Relaxed structures: Sn7Ge

Biaxial strain was applied to Sn7Ge in the (110) plane. Positive strain is tensile. The atoms and the rest of the lattice relaxed, so that the only stress is the imposed one.

Sn7Ge (P-43m), -1.5% biaxial strain in the (110) plane, relaxed in PBE:
{"group": "Cmm2", "cell": {"a": 9.123, "b": 9.358, "c": 6.451}, "sites": [["Ge", "2a", 0, 0, 0.9992], ["Sn", "2b", 0, 0.5, 0.9963], ["Sn", "4c", 0.25, 0.25, 0.4977], ["Sn", "4d", 0.2422, 0, 0.2439], ["Sn", "4e", 0, 0.2411, 0.7607]]}

Sn7Ge (P-43m), -0.75% biaxial strain in the (110) plane, relaxed in PBE:
{"group": "Cmm2", "cell": {"a": 9.193, "b": 9.308, "c": 6.5}, "sites": [["Ge", "2a", 0, 0, 0.9994], ["Sn", "2b", 0, 0.5, 0.9984], ["Sn", "4c", 0.25, 0.25, 0.4989], ["Sn", "4d", 0.2419, 0, 0.2428], ["Sn", "4e", 0, 0.2415, 0.7594]]}

Sn7Ge (P-43m), +0.75% biaxial strain in the (110) plane, relaxed in PBE:
{"group": "Cmm2", "cell": {"a": 9.215, "b": 9.332, "c": 6.598}, "sites": [["Ge", "2a", 0, 0, 0.9995], ["Sn", "2b", 0, 0.5, 0.9985], ["Sn", "4c", 0.25, 0.25, 0.4989], ["Sn", "4d", 0.2419, 0, 0.2428], ["Sn", "4e", 0, 0.2416, 0.7593]]}

Sn7Ge (P-43m), +1.5% biaxial strain in the (110) plane, relaxed in PBE:
{"group": "Cmm2", "cell": {"a": 9.175, "b": 9.401, "c": 6.648}, "sites": [["Ge", "2a", 0, 0, 0.9992], ["Sn", "2b", 0, 0.5, 0.9971], ["Sn", "4c", 0.25, 0.25, 0.498], ["Sn", "4d", 0.2422, 0, 0.2438], ["Sn", "4e", 0, 0.2414, 0.7601]]}

Sn7Ge (P-43m), +1.5% biaxial strain in the (110) plane, other dimensions held, relaxed in PBE:
{"group": "Cmm2", "cell": {"a": 9.262, "b": 9.401, "c": 6.648}, "sites": [["Ge", "2a", 0, 0, 0.9994], ["Sn", "2b", 0, 0.5, 0.9983], ["Sn", "4c", 0.25, 0.25, 0.4988], ["Sn", "4d", 0.242, 0, 0.243], ["Sn", "4e", 0, 0.2416, 0.7593]]}
